Relaxed structures: Hf2TiV2Se10

One point defect at a time was put into Hf2TiV2Se10: Ti-on-Hf antisite; V-on-Hf antisite; Li interstitial. The perfect cell has 45 atoms. Its lattice was held, and the atoms relaxed.

Hf2TiV2Se10 (P-3m1), spin-polarized, relaxed in rVV10:
{"group": "P-3m1", "cell": {"a": 3.642, "c": 30.228}, "sites": [["Hf", "2c", 0, 0, 0.2038], ["Se", "2d", "1/3", "2/3", 0.1491], ["Se", "2d", "1/3", "2/3", 0.3557], ["Se", "2d", "1/3", "2/3", 0.5471], ["Se", "2d", "1/3", "2/3", 0.7415], ["Se", "2d", "1/3", "2/3", 0.9495], ["Ti", "1a", 0, 0, 0], ["V", "2c", 0, 0, 0.4042]]}

A neutral Ti-on-Hf antisite in Hf2TiV2Se10 (P-3m1), 45-atom cell, spin-polarized, relaxed in rVV10:
{"group": "P31m", "cell": {"a": 6.308, "c": 30.228}, "sites": [["Hf", "1a", 0, 0, 0.7965], ["Hf", "2b", "1/3", "2/3", 0.2038], ["Hf", "2b", "1/3", "2/3", 0.7966], ["Se", "3c", 0, 0.3237, 0.2572], ["Se", "3c", 0, 0.3333, 0.8513], ["Se", "3c", 0, 0.3333, 0.6439], ["Se", "3c", 0, 0.3333, 0.4519], ["Se", "3c", 0, 0.3334, 0.0516], ["Se", "3c", 0, 0.6666, 0.3546], ["Se", "3c", 0, 0.6667, 0.7418], ["Se", "3c", 0, 0.6667, 0.9505], ["Se", "3c", 0, 0.6667, 0.5466], ["Se", "3c", 0, 0.6765, 0.1505], ["Ti", "1a", 0, 0, 0.001], ["Ti", "1a", 0, 0, 0.2039], ["Ti", "2b", "1/3", "2/3", 0.001], ["V", "1a", 0, 0, 0.4031], ["V", "1a", 0, 0, 0.5954], ["V", "2b", "1/3", "2/3", 0.4032], ["V", "2b", "1/3", "2/3", 0.5954]]}

A neutral V-on-Hf antisite in Hf2TiV2Se10 (P-3m1), 45-atom cell, spin-polarized, relaxed in rVV10:
{"group": "P31m", "cell": {"a": 6.308, "c": 30.228}, "sites": [["Hf", "1a", 0, 0, 0.7966], ["Hf", "2b", "1/3", "2/3", 0.2039], ["Hf", "2b", "1/3", "2/3", 0.7966], ["Se", "3c", 0, 0.3211, 0.2572], ["Se", "3c", 0, 0.3333, 0.4515], ["Se", "3c", 0, 0.3333, 0.8513], ["Se", "3c", 0, 0.3333, 0.6437], ["Se", "3c", 0, 0.3335, 0.0519], ["Se", "3c", 0, 0.6666, 0.3542], ["Se", "3c", 0, 0.6667, 0.7418], ["Se", "3c", 0, 0.6667, 0.5464], ["Se", "3c", 0, 0.6668, 0.9508], ["Se", "3c", 0, 0.6796, 0.1511], ["Ti", "1a", 0, 0, 0.0015], ["Ti", "2b", "1/3", "2/3", 0.0014], ["V", "1a", 0, 0, 0.2047], ["V", "1a", 0, 0, 0.4026], ["V", "1a", 0, 0, 0.5952], ["V", "2b", "1/3", "2/3", 0.4027], ["V", "2b", "1/3", "2/3", 0.5952]]}

A neutral Li interstitial in Hf2TiV2Se10 (P-3m1), 45-atom cell, spin-polarized, relaxed in rVV10:
{"group": "P31m", "cell": {"a": 6.308, "c": 30.228}, "sites": [["Hf", "1a", 0, 0, 0.2084], ["Hf", "1a", 0, 0, 0.7943], ["Hf", "2b", "1/3", "2/3", 0.2079], ["Hf", "2b", "1/3", "2/3", 0.7943], ["Li", "1a", 0, 0, 0.0986], ["Se", "3c", 0, 0.3333, 0.6443], ["Se", "3c", 0, 0.3333, 0.4549], ["Se", "3c", 0, 0.3334, 0.8489], ["Se", "3c", 0, 0.3338, 0.2622], ["Se", "3c", 0, 0.3364, 0.047], ["Se", "3c", 0, 0.6639, 0.1524], ["Se", "3c", 0, 0.666, 0.9457], ["Se", "3c", 0, 0.6667, 0.5474], ["Se", "3c", 0, 0.6667, 0.7396], ["Se", "3c", 0, 0.6667, 0.3579], ["Ti", "1a", 0, 0, 0.9945], ["Ti", "2b", "1/3", "2/3", 0.9959], ["V", "1a", 0, 0, 0.4063], ["V", "1a", 0, 0, 0.596], ["V", "2b", "1/3", "2/3", 0.4063], ["V", "2b", "1/3", "2/3", 0.596]]}
